Relaxed structures: VTaC2

One point defect at a time was put into VTaC2: V vacancy; Ta vacancy. The perfect cell has 28 atoms. Its lattice was held, and the atoms relaxed.

A neutral V vacancy in VTaC2 (R-3m), 28-atom cell, relaxed in PBE (VASP):
{"group": "R-3", "cell": {"a": 8.144, "c": 14.888}, "sites": [["C", "6c", 0, 0, 0.2533], ["C", "18f", 0.048, 0.8095, 0.4128], ["C", "18f", 0.0515, 0.8051, 0.9207], ["Ta", "3b", 0, 0, 0.5], ["Ta", "18f", 0.0513, 0.8175, 0.1613], ["V", "18f", 0.0505, 0.8063, 0.668]]}

A neutral Ta vacancy in VTaC2 (R-3m), 28-atom cell, relaxed in PBE (VASP):
{"group": "R-3", "cell": {"a": 8.144, "c": 14.888}, "sites": [["C", "6c", 0, 0, 0.245], ["C", "18f", 0.0451, 0.808, 0.4212], ["C", "18f", 0.0479, 0.8092, 0.9122], ["Ta", "18f", 0.0534, 0.808, 0.6688], ["V", "3b", 0, 0, 0.5], ["V", "18f", 0.0572, 0.8273, 0.1612]]}
